Relaxed structures: AgCu2Sn

In AgCu2Sn, one Sn atom in 8 was replaced by Ge or In. All runs used one cell of 32 atoms, in which the atoms and the lattice relaxed.

AgCu2Sn (Pmn21), relaxed in PBEsol:
{"group": "Pmn2_1", "cell": {"a": 4.436, "b": 4.981, "c": 5.549}, "sites": [["Ag", "2a", 0, 0.1409, 0.7511], ["Cu", "2a", 0, 0.1758, 0.2507], ["Cu", "2a", 0, 0.6828, 0.4983], ["Sn", "2a", 0, 0.6474, 0.9999]]}

AgCu2Sn (Pmn21), relaxed in r2SCAN:
{"group": "Pmn2_1", "cell": {"a": 4.455, "b": 5.03, "c": 5.594}, "sites": [["Ag", "2a", 0, 0.8624, 0.2514], ["Cu", "2a", 0, 0.3195, 0.998], ["Cu", "2a", 0, 0.8193, 0.7505], ["Sn", "2a", 0, 0.3524, 0.5001]]}

Ge substituting for Sn in AgCu2Sn (Pmn21), 1 in 8, relaxed in PBEsol:
32
Lattice="4.4206 4.9428 5.5107 -4.4206 4.9755 -5.5425 -4.4206 -4.9755 5.5425" pbc="T T T"
Ag -4.403 4.294 -4.164
Sn -2.21 3.231 -2.755
Cu -4.418 4.1 -1.385
Ag -2.21 5.709 -1.425
Sn -4.389 1.748 -0.025
Sn -0.031 1.748 -0.025
Cu -2.21 3.443 0.019
Sn -0.006 6.683 -0.006
Cu -2.21 0.85 1.346
Ag -4.438 -0.682 1.379
Cu -6.631 0.986 1.391
Ag -4.489 4.229 1.414
Ag 0.069 4.229 1.414
Cu -2.21 5.772 1.38
Sn -2.21 3.203 2.746
Sn -2.21 -1.766 2.753
Cu -4.459 1.633 2.76
Cu 0.039 1.633 2.76
Ge 2.21 3.173 2.767
Cu -0.01 6.537 2.753
Ag 2.21 5.582 4.036
Ag -2.21 0.679 4.117
Cu -4.458 4.018 4.117
Cu 0.037 4.018 4.117
Cu -4.423 -0.875 4.158
Ag -2.21 5.628 4.155
Sn 0.006 1.708 5.537
Cu -2.21 3.342 5.526
Cu 2.21 3.348 5.479
Cu -2.21 -1.608 5.576
Cu -2.21 0.88 6.875
Cu 0.01 1.561 8.296

In substituting for Sn in AgCu2Sn (Pmn21), 1 in 8, relaxed in PBEsol:
32
Lattice="4.4243 4.9957 5.5405 -4.4243 4.9879 -5.5332 -4.4243 -4.9879 5.5332" pbc="T T T"
Ag -4.423 4.284 -4.156
Sn -2.212 3.23 -2.759
Cu -4.422 4.114 -1.381
Ag -2.212 5.708 -1.403
Sn -4.42 1.768 0.009
Sn -0.004 1.768 0.009
Cu -2.212 3.426 0.01
Sn -0.007 6.753 -0.001
Ag -4.426 -0.704 1.377
Cu -6.636 0.891 1.378
Cu -2.212 0.882 1.375
Ag -4.437 4.287 1.39
Ag 0.013 4.287 1.39
Cu -2.212 5.866 1.386
Sn -2.212 -1.763 2.767
Cu -4.42 1.587 2.773
Cu -0.004 1.587 2.773
Sn -2.212 3.236 2.773
In 2.212 3.226 2.777
Cu -0.003 6.571 2.782
Ag 2.212 5.678 4.132
Cu -4.427 -0.874 4.152
Ag -2.212 0.702 4.151
Cu -4.419 4.115 4.157
Cu -0.006 4.115 4.157
Ag -2.212 5.701 4.16
Cu -2.212 -1.589 5.544
Sn 0.007 1.765 5.532
Cu 2.212 3.411 5.545
Cu -2.212 3.408 5.551
Cu -2.212 0.887 6.917
Cu 0.003 1.583 8.316

In substituting for Sn in AgCu2Sn (Pmn21), 1 in 8, relaxed in r2SCAN:
32
Lattice="4.4439 5.0464 5.5879 -4.4439 5.0342 -5.5766 -4.4439 -5.0342 5.5766" pbc="T T T"
Ag -4.441 4.338 -4.191
Sn -2.222 3.261 -2.779
Cu -4.442 4.126 -1.39
Ag -2.222 5.745 -1.42
Sn -4.438 1.786 0.013
Sn -0.006 1.786 0.013
Cu -2.222 3.452 0.016
Sn -0.011 6.819 -0.003
Ag -4.447 -0.696 1.386
Cu -6.666 0.926 1.389
Cu -2.222 0.915 1.389
Ag -4.463 4.347 1.402
Ag 0.019 4.347 1.402
Cu -2.222 5.946 1.401
Sn -2.222 -1.778 2.787
Cu -4.436 1.612 2.797
Cu -0.008 1.612 2.797
Sn -2.222 3.271 2.795
In 2.222 3.255 2.804
Cu -0.005 6.647 2.81
Cu -4.446 -0.908 4.187
Ag -2.222 0.692 4.187
Cu -4.436 4.136 4.194
Cu -0.008 4.136 4.194
Ag -2.222 5.743 4.199
Ag 2.222 5.716 4.159
Cu -2.222 -1.621 5.587
Sn 0.011 1.785 5.573
Cu -2.222 3.426 5.599
Cu 2.222 3.44 5.595
Cu -2.222 0.934 6.972
Cu 0.005 1.613 8.387
